Relaxed structures: Sn

Films of Sn with (11-20) faces were cut to different thicknesses. Hydrogen caps every broken bond. The in-plane lattice was held at the bulk's, and all atoms relaxed.

The (11-20) surface of Sn (R-3), 7.0 Å film, hydrogen-capped, relaxed in PBEsol:
18
Lattice="6.583 0 0 -2.1943 6.5114 0 0 0 22.1402" pbc="T T F"
H 3.062 6.473 6.58
H 4.27 4.218 7.559
H -0.064 4.757 7.739
H 1.94 2.743 7.961
Sn 5 0.456 8.22
Sn 3.604 2.88 8.431
Sn 0.627 5.434 9.188
Sn 0.624 0.595 9.959
Sn 0.344 3.229 10.963
Sn 4.045 3.282 11.178
Sn 3.764 5.916 12.181
Sn 3.762 1.078 12.952
Sn 0.785 3.631 13.709
Sn -0.611 6.055 13.921
H 2.449 3.769 14.179
H 4.453 1.754 14.401
H 0.119 2.294 14.582
H 1.327 0.038 15.56

The (11-20) surface of Sn (R-3), 12.7 Å film, hydrogen-capped, relaxed in PBEsol:
26
Lattice="6.583 0 0 -2.1943 6.5114 0 0 0 27.7791" pbc="T T F"
H 3.113 6.415 6.652
H 4.246 4.162 7.413
H -0.1 4.747 7.76
H 1.93 2.679 7.932
Sn 5.012 0.438 8.275
Sn 3.602 2.867 8.358
Sn 0.605 5.434 9.203
Sn 0.608 0.553 10.087
Sn 0.356 3.234 11
Sn 4.044 3.282 11.105
Sn 3.591 5.846 12.239
Sn 3.586 1.088 12.842
Sn 0.758 3.678 13.776
Sn -0.758 6.089 14.003
Sn 5.191 2.168 14.937
Sn 2.992 3.921 15.54
Sn 2.539 6.485 16.674
Sn 1.839 0.022 16.779
Sn 1.587 2.703 17.692
Sn -0.605 4.333 18.576
Sn 5.175 0.389 19.421
Sn 3.766 2.818 19.504
H 0.264 0.577 19.847
H 0.1 5.021 20.019
H 2.337 5.605 20.366
H 3.47 3.352 21.127

The (11-20) surface of Sn (R-3), 18.3 Å film, hydrogen-capped, relaxed in PBEsol:
34
Lattice="6.583 0 0 -2.1943 6.5114 0 0 0 33.4179" pbc="T T F"
H 3.118 6.381 6.639
H 4.258 4.142 7.386
H -0.092 4.711 7.769
H 1.941 2.666 7.927
Sn 5.019 0.415 8.259
Sn 3.618 2.849 8.337
Sn 0.614 5.414 9.204
Sn 0.612 0.533 10.081
Sn 0.38 3.216 11.01
Sn 4.068 3.263 11.084
Sn 3.575 5.818 12.221
Sn 3.601 1.099 12.859
Sn 0.83 3.677 13.788
Sn -0.755 6.067 13.955
Sn 5.226 2.192 14.947
Sn 3.003 3.873 15.685
Sn 1.839 0.005 16.725
Sn 2.55 6.506 16.693
Sn 1.386 2.639 17.733
Sn -0.837 4.319 18.471
Sn 5.144 0.445 19.463
Sn 3.559 2.834 19.63
Sn 0.788 5.412 20.559
Sn 0.814 0.693 21.197
Sn 0.32 3.248 22.334
Sn 4.009 3.296 22.408
Sn 3.777 5.979 23.337
Sn 3.774 1.097 24.214
Sn 0.77 3.662 25.081
Sn -0.631 6.097 25.159
H 2.448 3.846 25.491
H 4.481 1.801 25.649
H 0.131 2.369 26.032
H 1.271 0.13 26.779
